Relaxed structures: InTe

Biaxial strain was applied to InTe in the (001) plane. Positive strain is tensile. The atoms and the rest of the lattice relaxed, so that the only stress is the imposed one.

InTe (I4/mcm), +1% biaxial strain in the (001) plane, relaxed in PBEsol:
{"group": "I4/mcm", "cell": {"a": 8.416, "c": 7.013}, "sites": [["In", "4a", 0, 0, 0.25], ["In", "4b", 0, 0.5, 0.25], ["Te", "8h", 0.1864, 0.3136, 0.5]]}

InTe (I4/mcm), +2% biaxial strain in the (001) plane, relaxed in PBEsol:
{"group": "I4/mcm", "cell": {"a": 8.499, "c": 6.977}, "sites": [["In", "4a", 0, 0, 0.25], ["In", "4b", 0, 0.5, 0.25], ["Te", "8h", 0.1853, 0.3147, 0.5]]}

InTe (I4/mcm), +3% biaxial strain in the (001) plane, relaxed in PBEsol:
{"group": "I4/mcm", "cell": {"a": 8.582, "c": 6.943}, "sites": [["In", "4a", 0, 0, 0.25], ["In", "4b", 0, 0.5, 0.25], ["Te", "8h", 0.1841, 0.3159, 0]]}

InTe (I4/mcm), +3% biaxial strain in the (001) plane, other dimensions held, relaxed in PBEsol:
{"group": "I4/mcm", "cell": {"a": 8.582, "c": 7.051}, "sites": [["In", "4a", 0, 0, 0.25], ["In", "4b", 0, 0.5, 0.25], ["Te", "8h", 0.1829, 0.3171, 0.5]]}
